Tetragonal MnFe4SiP2 from first principles

The starting structure is that of MnFe4B2Si (I4/mcm), with B replaced by P.

Method
VASP relaxed the atoms and the lattice in PBE, with PBE PAW potentials (Si, P, Mn_pv, Fe_pv), a 520 eV cutoff, Gaussian smearing of 0.1 eV and 6×6×6 k-points along the computed cell's own vectors. The spins are collinear and spin–orbit coupling is left out, so no moment has an orbital part. An atom's moment is the part within a sphere round it, so the atoms' moments needn't add up to the cell's. In a test, such moments on V to Ni lay typically 0.2 to 0.4 μB from measured ordered moments. In a test, a search of spin orders like the one below ended with antiparallel spins for three in four known antiferromagnets, and with parallel ones for seven in eight ferromagnets.

Computing times, on virtual CPUs of a shared server
Method | k-points | Work | Runs | Total CPU time
PBE (VASP) | 6×6×6 | 1 cell of 16 atoms, relaxed | 5 | 6.2 h
A total includes any relaxation, mostly from another method's geometry, and further runs for band edges, spin states, other properties or references, whose cells and meshes can differ.

The PBE formation energy is against the pure elements, each relaxed by the same method, and has no fitted corrections. In a test on known compounds, such values lay typically 0.05 eV per atom from measured enthalpies, and over 0.18 in one case of ten. It doesn't show whether the crystal is stable against other compounds.

Results
Property | Method and value
Net spin moment of the 16-atom cell | PBE gives 16.45 μB
Formation energy | PBE gives −0.310 eV/atom
Volume | PBE gives 11.31 Å³ per atom

In PBE the state given has parallel spins, and no gap or one of under 0.1 eV. Its spins started with sizes of 4 μB on Mn and 3 μB on Fe. The crystal was first relaxed from a start with parallel spins, and two other patterns of signs were then tried at that geometry. The first state is the one given. The nearest other had antiparallel spins that don't cancel, with a net moment of 12.04 μB for this cell, and lay 26 meV per atom of Fe or Mn above it. An order that wasn't tried may lie lower. The relaxation kept the symmetry of the atoms and their starting spins. Any distortions of under 0.02 Å were then averaged out.

Structure
The crystal is tetragonal (I4/mcm). Its 16-atom cell in fractional coordinates:
a, b, c = 6.6, 6.6, 6.6 Å; α, β, γ = 126.17°, 126.17°, 79.61°
Si 0.25 0.25 0
Si 0.75 0.75 0
P 0.8572 0.3572 0.2143
P 0.1428 0.6428 0.7857
P 0.3572 0.1428 0.5
P 0.6428 0.8572 0.5
Mn 0.5 0.5 0
Mn 0 0 0
Fe 0.5076 0.0076 0.8107
Fe 0.1969 0.6969 0.1893
Fe 0.0076 0.1969 0.5
Fe 0.6969 0.5076 0.5
Fe 0.4924 0.9924 0.1893
Fe 0.8031 0.3031 0.8107
Fe 0.9924 0.8031 0.5
Fe 0.3031 0.4924 0.5

Spin moments in μB, in the same order of atoms:
PBE: −0.07 −0.07 −0.05 −0.05 −0.05 −0.05 1.65 1.65 1.72 1.72 1.72 1.72 1.72 1.72 1.72 1.72